Relaxed structures: Ag5PO4Te

In Ag5PO4Te, one P atom in 4 was replaced by Si or Sb. All runs used one cell of 44 atoms, in which the atoms and the lattice relaxed.

Ag5PO4Te (P4/nmm), relaxed in r2SCAN:
{"group": "P4/nmm", "origin": 2, "cell": {"a": 6.988, "c": 7.383}, "sites": [["Ag", "2c", 0.25, 0.25, 0.9653], ["Ag", "8j", 0.0282, 0.0282, 0.7016], ["O", "8i", 0.0673, 0.75, 0.8806], ["P", "2a", 0.25, 0.75, 0], ["Te", "2c", 0.25, 0.25, 0.4889]]}

Si substituting for P in Ag5PO4Te (P4/nmm), 1 in 4, relaxed in r2SCAN:
{"group": "I-42m", "cell": {"a": 9.85, "c": 14.777}, "sites": [["Ag", "8i", 0.2466, 0.2466, 0.9842], ["Ag", "16j", 0.0288, 0.2411, 0.8519], ["Ag", "16j", 0.0307, 0.2521, 0.3529], ["O", "8i", 0.0916, 0.0916, 0.5598], ["O", "8i", 0.0974, 0.0974, 0.0625], ["O", "16j", 0.091, 0.4087, 0.5602], ["P", "2b", 0, 0, 0.5], ["P", "4c", 0, 0.5, 0], ["Si", "2a", 0, 0, 0], ["Te", "8i", 0.2499, 0.2499, 0.244]]}

Si substituting for P in Ag5PO4Te (P4/nmm), 1 in 4, relaxed in PBEsol:
{"group": "I-42m", "cell": {"a": 9.751, "c": 14.515}, "sites": [["Ag", "8i", 0.2462, 0.2462, 0.9813], ["Ag", "16j", 0.0298, 0.2412, 0.849], ["Ag", "16j", 0.0328, 0.252, 0.3507], ["O", "8i", 0.0932, 0.0932, 0.5612], ["O", "8i", 0.0991, 0.0991, 0.0639], ["O", "16j", 0.0924, 0.4071, 0.5617], ["P", "2b", 0, 0, 0.5], ["P", "4c", 0, 0.5, 0], ["Si", "2a", 0, 0, 0], ["Te", "8i", 0.2498, 0.2498, 0.7393]]}

Sb substituting for P in Ag5PO4Te (P4/nmm), 1 in 4, relaxed in r2SCAN:
{"group": "I-42m", "cell": {"a": 10.017, "c": 14.73}, "sites": [["Ag", "8i", 0.2481, 0.2481, 0.4814], ["Ag", "16j", 0.0273, 0.2623, 0.8491], ["Ag", "16j", 0.0275, 0.2482, 0.3515], ["O", "8i", 0.0904, 0.0904, 0.5597], ["O", "8i", 0.1103, 0.1103, 0.0718], ["O", "16j", 0.0892, 0.4089, 0.5598], ["P", "2b", 0, 0, 0.5], ["P", "4c", 0, 0.5, 0], ["Sb", "2a", 0, 0, 0], ["Te", "8i", 0.248, 0.248, 0.748]]}

Sb substituting for P in Ag5PO4Te (P4/nmm), 1 in 4, relaxed in PBEsol:
{"group": "I-42m", "cell": {"a": 9.889, "c": 14.533}, "sites": [["Ag", "8i", 0.2486, 0.2486, 0.4787], ["Ag", "16j", 0.0288, 0.2485, 0.3492], ["Ag", "16j", 0.0305, 0.2607, 0.8476], ["O", "8i", 0.0921, 0.0921, 0.5609], ["O", "8i", 0.1124, 0.1124, 0.0735], ["O", "16j", 0.091, 0.4073, 0.5611], ["P", "2b", 0, 0, 0.5], ["P", "4c", 0, 0.5, 0], ["Sb", "2a", 0, 0, 0], ["Te", "8i", 0.2491, 0.2491, 0.7427]]}
